Relaxed structures: Ta2S5

The crystal structure of Ta2S5 was changed from C2/m to P2/m, Pbam or I4/mmm. The composition was held, and the atoms and the lattice relaxed within each structure's symmetry.

Ta2S5 (P2/m), unstable to distortion according to a learned potential, relaxed in PBE (VASP):
{"group": "P2/m", "cell": {"a": 4.907, "b": 4.761, "c": 7.814, "beta": 108.25}, "sites": [["S", "1c", 0, 0, 0.5], ["S", "2m", 0.3304, 0, 0.1593], ["S", "2n", 0.1603, 0.5, 0.8222], ["Ta", "2m", 0.1576, 0, 0.8173]]}

Ta2S5 (Pbam), relaxed in r2SCAN (VASP):
{"group": "Pbam", "cell": {"a": 6.048, "b": 15.402, "c": 3.971}, "sites": [["S", "2b", 0, 0, 0.5], ["S", "4g", 0.1625, 0.3788, 0], ["S", "4h", 0.2, 0.2047, 0.5], ["Ta", "4h", 0.1369, 0.8577, 0.5]]}

Ta2S5 (I4/mmm), unstable to distortion according to a learned potential, relaxed in r2SCAN (VASP):
{"group": "I4/mmm", "cell": {"a": 6.482, "c": 11.297}, "sites": [["S", "2a", 0, 0, 0], ["S", "8f", 0.25, 0.25, 0.25], ["Ta", "4e", 0, 0, 0.2015]]}
